Cubic V6Co6B from first principles

The starting structure is that of Mo6Co6C (Fd-3m), with Mo replaced by V, and C replaced by B.

VASP relaxed the atoms and the lattice in PBE, with PBE PAW potentials (B, V_pv, Co), a 520 eV cutoff, Gaussian smearing of 0.1 eV and 4×4×4 k-points along the computed cell's own vectors. The spins are collinear and spin–orbit coupling is left out, so no moment has an orbital part. An atom's moment is the part within a sphere round it, so the atoms' moments needn't add up to the cell's.

Computing times, on virtual CPUs of a shared server
Method | k-points | Work | Runs | Total CPU time
PBE (VASP) | 4×4×4 | 1 cell of 26 atoms, relaxed | 2 | 65 min
A total includes any relaxation, mostly from another method's geometry, and further runs for band edges, spin states, other properties or references, whose cells and meshes can differ.

The PBE formation energy is against the pure elements, each relaxed by the same method, and has no fitted corrections. In a test on known compounds, such values lay typically 0.05 eV per atom from measured enthalpies, and over 0.18 in one case of ten. It doesn't show whether the crystal is stable against other compounds.

Property | Method and value
Net spin moment of the 26-atom cell | PBE gives 0.00 μB
Formation energy | PBE gives −0.137 eV/atom
Volume | PBE gives 11.54 Å³ per atom

In PBE the state given has no atom with a moment of 0.1 μB or more, and no gap or one of under 0.1 eV. Its spins started with sizes of 2.5 μB on V and 2.5 μB on Co. The crystal was relaxed from a start with parallel spins. No antiparallel start was tried, and one might keep its moments. The relaxation kept the symmetry of the atoms and their starting spins. Any distortions of under 0.02 Å were then averaged out.

The crystal is cubic (Fd-3m). Its 26-atom cell in fractional coordinates:
a, b, c = 7.514, 7.514, 7.514 Å; α, β, γ = 60°, 60°, 60°
B 0.75 0.75 0.75
B 0.5 0.5 0.5
V 0.5516 0.5516 0.9484
V 0.9484 0.5516 0.9484
V 0.5516 0.9484 0.9484
V 0.9484 0.9484 0.5516
V 0.5516 0.9484 0.5516
V 0.9484 0.5516 0.5516
V 0.6984 0.6984 0.3016
V 0.3016 0.6984 0.3016
V 0.6984 0.3016 0.3016
V 0.3016 0.3016 0.6984
V 0.6984 0.3016 0.6984
V 0.3016 0.6984 0.6984
Co 0.915 0.915 0.2549
Co 0.915 0.2549 0.915
Co 0.2549 0.915 0.915
Co 0.915 0.915 0.915
Co 0.335 0.335 0.9951
Co 0.335 0.9951 0.335
Co 0.9951 0.335 0.335
Co 0.335 0.335 0.335
Co 0.125 0.125 0.625
Co 0.125 0.625 0.125
Co 0.625 0.125 0.125
Co 0.125 0.125 0.125

Spin moments in μB, in the same order of atoms:
PBE: 0.00 0.00 0.00 0.00 0.00 0.00 0.00 0.00 0.00 0.00 0.00 0.00 0.00 0.00 0.00 0.00 0.00 0.00 0.00 0.00 0.00 0.00 0.00 0.00 0.00 0.00